Magnetic moments of GdIr4Ge2 (P42/mnm)

The starting structure is that of DyFe4Ge2 (P42/mnm), with Dy replaced by Gd, and Fe replaced by Ir.

VASP relaxed the atoms and the lattice in PBE+U, with PBE PAW potentials (Ge_d, Gd, Ir), a 520 eV cutoff, Gaussian smearing of 0.1 eV, U = 6 eV on Gd f and 4×4×7 k-points along the computed cell's own vectors. The spins are collinear and spin–orbit coupling is left out, so no moment has an orbital part. An atom's moment is the part within a sphere round it, so the atoms' moments needn't add up to the cell's. In a test, a search of spin orders like the one below ended with antiparallel spins for three in four known antiferromagnets, and with parallel ones for seven in eight ferromagnets.

Computing times, on virtual CPUs of a shared server
Method | k-points | Work | Runs | Total CPU time
PBE+U (VASP) | 4×4×7 | 1 cell of 14 atoms, relaxed | 6 | 23 h
A total includes any relaxation, mostly from another method's geometry, and further runs for band edges, spin states, other properties or references, whose cells and meshes can differ.

The PBE+U formation energy is against the pure elements, each relaxed by the same method, and has no fitted corrections. In a test on known compounds, such values lay typically 0.05 eV per atom from measured enthalpies, and over 0.18 in one case of ten. It doesn't show whether the crystal is stable against other compounds.

The crystal is tetragonal (P42/mnm). Its 14-atom cell in JSON:
{"lattice_angstrom": [[7.7427, 0.0, 0.0], [0.0, 7.7427, 0.0], [0.0, 0.0, 3.9472]], "species": ["Ge", "Ge", "Ge", "Ge", "Gd", "Gd", "Ir", "Ir", "Ir", "Ir", "Ir", "Ir", "Ir", "Ir"], "fractional": [[0.7264, 0.7264, 0.5], [0.2736, 0.2736, 0.5], [0.7736, 0.2264, 0.0], [0.2264, 0.7736, 0.0], [0.5, 0.5, 0.0], [0.0, 0.0, 0.5], [0.8417, 0.4231, 0.5], [0.9231, 0.6583, 0.0], [0.3417, 0.0769, 0.0], [0.5769, 0.1583, 0.5], [0.4231, 0.8417, 0.5], [0.0769, 0.3417, 0.0], [0.1583, 0.5769, 0.5], [0.6583, 0.9231, 0.0]]}

Spin moments in μB, in the same order of atoms:
PBE+U: −0.01 −0.01 −0.01 −0.01 6.88 6.88 −0.04 −0.04 −0.04 −0.04 −0.04 −0.04 −0.04 −0.04

Net spin moment of the 14-atom cell: PBE+U gives 13.99 μB
Formation energy: PBE+U gives −0.519 eV/atom
Volume: PBE+U gives 16.90 Å³ per atom

In PBE+U the state given has parallel spins, and no gap or one of under 0.1 eV. Its spins started with sizes of 7 μB on Gd. The crystal was first relaxed from a start with parallel spins, and two other patterns of signs were then tried at that geometry. The first state is the one given. The nearest other had antiparallel spins that cancel, and lay within 1 meV per atom of Gd of it, above or below. So small a difference leaves the true order open. The relaxation kept the symmetry of the atoms and their starting spins. Any distortions of under 0.02 Å were then averaged out.